Relaxed structures: MnSe

In strained MnSe, one Se atom in 18 was replaced by Cl, Sb or I. All runs used one cell of 36 atoms, in which the atoms and the lattice normal to the strained plane relaxed.

MnSe (C2/m), under +2% of biaxial strain in the (11-20) plane, spin-polarized, relaxed in PBEsol:
{"group": "C2/m", "cell": {"a": 6.596, "b": 3.694, "c": 3.813, "beta": 125.04}, "sites": [["Mn", "2a", 0, 0, 0], ["Se", "2d", 0, 0.5, 0.5]]}

Cl substituting for Se in MnSe (C2/m), under +2% of biaxial strain in the (11-20) plane, 1 in 18, spin-polarized, relaxed in PBEsol:
36
Lattice="-1.1043 -6.2157 5.5158 -1.1043 -6.2157 -5.5158 8.8344 -6.2157 0" pbc="T T T"
Se 1.124 -7.741 -5.427
Se 6.673 -14.009 -3.677
Mn 6.493 -9.34 -3.677
Se 4.418 -7.77 -3.677
Cl -0.002 -4.662 -3.677
Se 1.124 -7.741 -1.927
Mn 5.527 -15.494 -1.827
Se 3.313 -13.985 -1.794
Se 5.578 -10.93 -1.846
Mn 3.349 -9.394 -1.843
Mn 7.698 -12.601 -1.731
Se -1.104 -10.877 -1.737
Mn 0.032 -9.153 -0.108
Mn 8.803 -6.386 -0.108
Se 0 -4.662 -0.102
Mn 4.381 -12.361 0.004
Se 2.152 -10.825 0.007
Mn 6.631 -9.278 -0.012
Se 4.417 -7.77 -0.045
Mn 2.202 -6.261 -0.012
Se 6.682 -4.714 0.007
Mn 4.453 -3.178 0.005
Se 6.607 -14.013 0.088
Mn 1.241 -12.417 1.839
Mn 7.743 -12.258 1.839
Se 5.503 -10.832 1.839
Mn 3.3 -9.256 1.839
Se 1.057 -7.746 1.839
Mn 5.534 -6.283 1.839
Se 3.331 -4.707 1.839
Mn 1.091 -3.281 1.839
Se 6.607 -14.013 3.589
Mn 4.381 -12.361 3.673
Se 2.152 -10.825 3.67
Mn 2.202 -6.261 3.689
Mn 0.032 -9.153 3.786

Sb substituting for Se in MnSe (C2/m), under +2% of biaxial strain in the (11-20) plane, 1 in 18, spin-polarized, relaxed in PBEsol:
36
Lattice="-1.1043 -6.2157 5.5476 -1.1043 -6.2157 -5.5476 8.8344 -6.2157 0" pbc="T T T"
Se 5.513 -10.872 -5.541
Se 1.123 -7.782 -5.529
Se 2.213 -10.877 -3.698
Mn 6.565 -9.293 -3.698
Se 4.416 -7.769 -3.698
Sb -0.001 -4.661 -3.698
Se 5.513 -10.872 -1.855
Se 1.123 -7.782 -1.868
Se 3.313 -13.985 -1.843
Mn 7.686 -12.51 -1.815
Mn 1.105 -12.419 -1.84
Se -1.105 -10.877 -1.832
Mn 3.307 -9.337 -1.84
Se 6.607 -13.973 0.019
Mn 4.424 -12.418 -0.009
Se 2.216 -10.883 0.006
Mn 6.625 -9.335 -0.009
Mn 0.045 -9.246 -0.034
Se 4.417 -7.77 -0.006
Mn 8.791 -6.294 -0.034
Mn 2.209 -6.203 -0.009
Se 0 -4.662 -0.017
Mn 4.411 -3.121 -0.009
Mn 1.162 -12.46 1.849
Se 5.517 -10.878 1.849
Mn 3.317 -9.32 1.849
Se 7.711 -7.808 1.849
Se 1.124 -7.731 1.849
Mn -1.086 -6.18 1.849
Mn 5.519 -6.22 1.849
Mn 1.087 -3.145 1.849
Se 6.607 -13.973 3.68
Mn 4.424 -12.418 3.707
Se 2.216 -10.883 3.692
Mn 6.625 -9.335 3.708
Mn 0.045 -9.246 3.733

I substituting for Se in MnSe (C2/m), under +2% of biaxial strain in the (11-20) plane, 1 in 18, spin-polarized, relaxed in PBEsol:
{"group": "C2/m", "cell": {"a": 12.626, "b": 11.105, "c": 10.802, "beta": 115.06}, "sites": [["I", "2c", 0, 0, 0.5], ["Mn", "4i", 0.0128, 0, 0.7743], ["Mn", "4i", 0.1519, 0.5, 0.5854], ["Mn", "4i", 0.1633, 0.5, 0.0871], ["Mn", "8j", 0.0036, 0.3329, 0.2506], ["Mn", "8j", 0.1717, 0.1681, 0.0711], ["Mn", "8j", 0.1881, 0.1821, 0.5781], ["Se", "2a", 0, 0, 0], ["Se", "4g", 0, 0.3288, 0], ["Se", "4h", 0, 0.3249, 0.5], ["Se", "4i", 0.165, 0.5, 0.8374], ["Se", "4i", 0.1656, 0.5, 0.3385], ["Se", "8j", 0.162, 0.157, 0.3266], ["Se", "8j", 0.1686, 0.1671, 0.8246]]}
